Relaxed structures: Pd5Au6

In Pd5Au6, one Pd atom in 15 (next to 6 Au and 6 Pd) was replaced by Cu, Cd or Pt. All runs used one cell of 33 atoms, in which the atoms and the lattice relaxed.

Pd5Au6 (C2/m), relaxed in r2SCAN:
{"group": "C2/m", "cell": {"a": 8.113, "b": 10.556, "c": 4.732, "beta": 113.85}, "sites": [["Au", "4i", 0.1915, 0.5, 0.1382], ["Au", "8j", 0.1899, 0.3578, 0.6387], ["Pd", "2a", 0, 0, 0], ["Pd", "4g", 0, 0.2723, 0], ["Pd", "4h", 0, 0.1329, 0.5]]}

Pd5Au6 (C2/m), relaxed in HSE06:
{"group": "C2/m", "cell": {"a": 8.133, "b": 10.617, "c": 4.73, "beta": 114.28}, "sites": [["Au", "4i", 0.1917, 0.5, 0.1384], ["Au", "8j", 0.1904, 0.3577, 0.6389], ["Pd", "2a", 0, 0, 0], ["Pd", "4g", 0, 0.2733, 0], ["Pd", "4h", 0, 0.1333, 0.5]]}

Cu substituting for Pd (next to 6 Au and 6 Pd) in Pd5Au6 (C2/m), 1 in 15, relaxed in r2SCAN:
{"group": "C2/m", "cell": {"a": 14.685, "b": 10.571, "c": 7.542, "beta": 109.2}, "sites": [["Au", "4i", 0.0185, 0.5, 0.8266], ["Au", "4i", 0.1488, 0, 0.8417], ["Au", "4i", 0.1838, 0, 0.4925], ["Au", "8j", 0.016, 0.1411, 0.3248], ["Au", "8j", 0.1492, 0.3579, 0.3384], ["Au", "8j", 0.1839, 0.3566, 0.9926], ["Cu", "2a", 0, 0, 0], ["Pd", "4g", 0, 0.272, 0], ["Pd", "4h", 0, 0.3663, 0.5], ["Pd", "4i", 0.1679, 0.5, 0.6672], ["Pd", "8j", 0.1631, 0.1315, 0.1633], ["Pd", "8j", 0.1676, 0.2277, 0.6659]]}

Cu substituting for Pd (next to 6 Au and 6 Pd) in Pd5Au6 (C2/m), 1 in 15, relaxed in PBEsol:
{"group": "C2/m", "cell": {"a": 14.552, "b": 10.455, "c": 7.487, "beta": 109.27}, "sites": [["Au", "4i", 0.0182, 0.5, 0.8268], ["Au", "4i", 0.1493, 0, 0.8414], ["Au", "4i", 0.1836, 0, 0.4927], ["Au", "8j", 0.016, 0.141, 0.3251], ["Au", "8j", 0.1493, 0.3579, 0.3383], ["Au", "8j", 0.1838, 0.3567, 0.9927], ["Cu", "2a", 0, 0, 0], ["Pd", "4g", 0, 0.2715, 0], ["Pd", "4h", 0, 0.3666, 0.5], ["Pd", "4i", 0.1678, 0.5, 0.6671], ["Pd", "8j", 0.1635, 0.1313, 0.1636], ["Pd", "8j", 0.1675, 0.2282, 0.6659]]}

Cu substituting for Pd (next to 6 Au and 6 Pd) in Pd5Au6 (C2/m), 1 in 15, relaxed in HSE06:
{"group": "C2/m", "cell": {"a": 14.745, "b": 10.64, "c": 7.52, "beta": 109.63}, "sites": [["Au", "4i", 0.0186, 0.5, 0.8259], ["Au", "4i", 0.1499, 0, 0.8416], ["Au", "4i", 0.1833, 0, 0.491], ["Au", "8j", 0.0156, 0.1413, 0.3238], ["Au", "8j", 0.1492, 0.3584, 0.3384], ["Au", "8j", 0.1837, 0.356, 0.991], ["Cu", "2a", 0, 0, 0], ["Pd", "4g", 0, 0.2739, 0], ["Pd", "4h", 0, 0.3657, 0.5], ["Pd", "4i", 0.1679, 0.5, 0.6669], ["Pd", "8j", 0.1633, 0.1322, 0.1632], ["Pd", "8j", 0.1678, 0.2265, 0.6648]]}

Cd substituting for Pd (next to 6 Au and 6 Pd) in Pd5Au6 (C2/m), 1 in 15, relaxed in r2SCAN:
{"group": "C2/m", "cell": {"a": 14.735, "b": 10.642, "c": 7.574, "beta": 109.39}, "sites": [["Au", "4i", 0.0188, 0.5, 0.8265], ["Au", "4i", 0.1517, 0, 0.8392], ["Au", "4i", 0.1825, 0, 0.489], ["Au", "8j", 0.0162, 0.1452, 0.3284], ["Au", "8j", 0.1498, 0.3598, 0.3384], ["Au", "8j", 0.1833, 0.3557, 0.9906], ["Cd", "2a", 0, 0, 0], ["Pd", "4g", 0, 0.2748, 0], ["Pd", "4h", 0, 0.3684, 0.5], ["Pd", "4i", 0.1673, 0.5, 0.6669], ["Pd", "8j", 0.1665, 0.1341, 0.1672], ["Pd", "8j", 0.167, 0.2271, 0.6638]]}

Cd substituting for Pd (next to 6 Au and 6 Pd) in Pd5Au6 (C2/m), 1 in 15, relaxed in PBEsol:
{"group": "C2/m", "cell": {"a": 14.605, "b": 10.526, "c": 7.512, "beta": 109.46}, "sites": [["Au", "4i", 0.0184, 0.5, 0.8266], ["Au", "4i", 0.1519, 0, 0.839], ["Au", "4i", 0.1826, 0, 0.4894], ["Au", "8j", 0.0162, 0.1446, 0.3286], ["Au", "8j", 0.1498, 0.3596, 0.3384], ["Au", "8j", 0.1832, 0.356, 0.9909], ["Cd", "2a", 0, 0, 0], ["Pd", "4g", 0, 0.2746, 0], ["Pd", "4h", 0, 0.3684, 0.5], ["Pd", "4i", 0.1671, 0.5, 0.6667], ["Pd", "8j", 0.1669, 0.1341, 0.1674], ["Pd", "8j", 0.1669, 0.2276, 0.6639]]}

Cd substituting for Pd (next to 6 Au and 6 Pd) in Pd5Au6 (C2/m), 1 in 15, relaxed in HSE06:
{"group": "C2/m", "cell": {"a": 14.775, "b": 10.663, "c": 7.576, "beta": 109.5}, "sites": [["Au", "4i", 0.0188, 0.5, 0.8263], ["Au", "4i", 0.1522, 0, 0.8391], ["Au", "4i", 0.1821, 0, 0.4882], ["Au", "8j", 0.016, 0.1453, 0.328], ["Au", "8j", 0.1497, 0.3602, 0.3383], ["Au", "8j", 0.1832, 0.3555, 0.9897], ["Cd", "2a", 0, 0, 0], ["Pd", "4g", 0, 0.2752, 0], ["Pd", "4h", 0, 0.3682, 0.5], ["Pd", "4i", 0.1674, 0.5, 0.6668], ["Pd", "8j", 0.1662, 0.1341, 0.1667], ["Pd", "8j", 0.1674, 0.2266, 0.6631]]}

Pt substituting for Pd (next to 6 Au and 6 Pd) in Pd5Au6 (C2/m), 1 in 15, relaxed in r2SCAN:
{"group": "C2/m", "cell": {"a": 14.749, "b": 10.52, "c": 7.581, "beta": 108.95}, "sites": [["Au", "4i", 0.018, 0.5, 0.827], ["Au", "4i", 0.1488, 0, 0.8389], ["Au", "4i", 0.1852, 0, 0.4946], ["Au", "8j", 0.0174, 0.1423, 0.3286], ["Au", "8j", 0.1492, 0.3578, 0.3389], ["Au", "8j", 0.1841, 0.358, 0.9946], ["Pd", "4g", 0, 0.271, 0], ["Pd", "4h", 0, 0.3676, 0.5], ["Pd", "4i", 0.1666, 0.5, 0.6668], ["Pd", "8j", 0.1663, 0.1321, 0.1663], ["Pd", "8j", 0.1672, 0.2287, 0.6667], ["Pt", "2a", 0, 0, 0]]}

Pt substituting for Pd (next to 6 Au and 6 Pd) in Pd5Au6 (C2/m), 1 in 15, relaxed in PBEsol:
{"group": "C2/m", "cell": {"a": 14.608, "b": 10.414, "c": 7.524, "beta": 109.04}, "sites": [["Au", "4i", 0.0177, 0.5, 0.827], ["Au", "4i", 0.1491, 0, 0.8387], ["Au", "4i", 0.1848, 0, 0.4944], ["Au", "8j", 0.0173, 0.1423, 0.3285], ["Au", "8j", 0.1494, 0.3579, 0.339], ["Au", "8j", 0.1839, 0.3581, 0.9946], ["Pd", "4g", 0, 0.2707, 0], ["Pd", "4h", 0, 0.3678, 0.5], ["Pd", "4i", 0.1666, 0.5, 0.6668], ["Pd", "8j", 0.1665, 0.132, 0.1664], ["Pd", "8j", 0.1671, 0.2291, 0.6668], ["Pt", "2a", 0, 0, 0]]}

Pt substituting for Pd (next to 6 Au and 6 Pd) in Pd5Au6 (C2/m), 1 in 15, relaxed in HSE06:
{"group": "C2/m", "cell": {"a": 14.789, "b": 10.551, "c": 7.574, "beta": 109.15}, "sites": [["Au", "4i", 0.0181, 0.5, 0.827], ["Au", "4i", 0.1486, 0, 0.8394], ["Au", "4i", 0.1851, 0, 0.4945], ["Au", "8j", 0.0174, 0.1422, 0.3282], ["Au", "8j", 0.1491, 0.358, 0.339], ["Au", "8j", 0.1842, 0.358, 0.9944], ["Pd", "4g", 0, 0.2712, 0], ["Pd", "4h", 0, 0.3675, 0.5], ["Pd", "4i", 0.1667, 0.5, 0.667], ["Pd", "8j", 0.1662, 0.1322, 0.1663], ["Pd", "8j", 0.1672, 0.2281, 0.6666], ["Pt", "2a", 0, 0, 0]]}
